Computed properties of TiW2NbC4 (Pmm2)

This crystal was modelled from CrW2NbC4 (Pmm2; itself made from WC by substitution) by replacing Cr by Ti.

How was it computed?
Structure relaxed by PBEsol in the program Quantum ESPRESSO. Relaxed separately: the machine-learned potential MACE-MPA-0, SCAN (VASP) and PBE (VASP).

Computing times, on virtual CPUs of a shared server
Method | k-points | One run
PBEsol (Quantum ESPRESSO) | 13×7×8 | 5.4 min on 8 CPUs
PBE (VASP) | 13×7×8 | not given
SCAN (VASP) | 13×7×8 | not given
MACE-MPA-0 | n/a | under 1 s on 1 CPU
One run is the wall time to compute the 8-atom cell from scratch, at fixed geometry with those k-points, plus any analysis of its bands, orbitals and charges, which differs between methods.

The density of states is a broadened average over interpolated bands, and can be 20% or more from the value at the Fermi level itself. The formation energy's elemental references include diamond-cubic C.

Where are the atoms?
The crystal is orthorhombic (Pmm2). Its primitive cell in POSCAR format:
TiW2NbC4
1.0
2.9475 0 0
0 5.6149 0
0 0 5.1306
C Ti Nb W
4 1 1 2
Direct
0.5 0.254 0.1556
0.5 0.746 0.1556
0 0.2496 0.677
0 0.7504 0.677
0.5 0.5 0.5121
0.5 0 0.498
0 0 0.9967
0 0.5 0.9948

What does the calculation predict?
Property | PBEsol | MACE-MPA-0 | SCAN | PBE
Formation energy (eV/atom) | −0.193 | −0.220 | n/a | −0.157
Volume per atom (Å³) | 10.61 | 10.69 | 10.74 | 10.89
Bulk modulus (GPa) | n/a | 359 | n/a | n/a
Density of states at E_F (states/eV per atom) | 0.68 | n/a | 0.52 | 0.68

It has no band gap in PBEsol.

What is known of its stability?
At 0 K, MACE-MPA-0 finds no imaginary vibration in a supercell of 32 atoms.